Tetragonal Zn3SnSe4 from first principles

Zn3SnSe4 was modelled from Cd3SnSe4 (I-42m) by replacing Cd by Zn.

How was it computed?
r2SCAN: meta-GGA DFT (VASP), gave the structure
HSE06: hybrid DFT (VASP), at the r2SCAN geometry
PBEsol: plane-wave DFT (VASP), relaxed for itself
PET-OMat-S: machine-learned potential, relaxed for itself

Computing times, on virtual CPUs of a shared Intel Xeon server
Method | k-points | One run
r2SCAN (VASP) | 9×9×9 | not given
r2SCAN (GPAW) | 9×9×9 | 15 min on 8 CPUs
PBEsol (VASP) | 9×9×9 | not given
PBE0-1/3 (VASP) | 3×3×3 | not given
HSE06 (VASP) | 5×5×5 | not given
PET-OMat-S | n/a | under 1 s on 1 CPU
One run is the wall time to compute the 8-atom cell from scratch, at fixed geometry with those k-points, plus any analysis of its bands, orbitals and charges, which differs between methods. Semilocal runs correct the energies, forces and stresses of PBE0-1/3 (VASP) for a coarse k-mesh, and a single run's time leaves them out.

Where are the atoms?
The crystal is tetragonal, I-42m (No. 121), with a = 5.974 Å, c = 11.670 Å. Its sites are Se 8i (0.280, 0.280, 0.3613); Zn 2a (0, 0, 0), 4d (0, 1/2, 1/4); Sn 2b (0, 0, 1/2). Zn has 4 Se at 2.46 to 2.49 Å; Sn has 4 Se at 2.87 Å.

What does the calculation predict?
Property | Method and value
Band gap (eV) | r2SCAN gives 0.81, HSE06 gives 1.22, PBEsol gives 0.50
Formation energy (eV/atom) | r2SCAN gives −0.593, PBEsol gives −0.461, PET-OMat-S gives −0.529
Volume per atom (Å³) | r2SCAN gives 26.03, PBEsol gives 25.59, PET-OMat-S gives 26.99
Harmonic-mean electron mass (m_e) | r2SCAN gives 0.347
Harmonic-mean hole mass (m_e) | r2SCAN gives 0.64

In r2SCAN the gap is indirect; the valence edge is mainly Se p and Sn s. PBE0-1/3 typically makes a semiconductor's gap 1.1 eV too wide. The hybrid PBE0-1/3 in the program VASP disagrees on the band gap, giving 2.31 eV.

What is known of its stability?
At 0 K, PET-OMat-S finds a vibration that is very soft or unstable.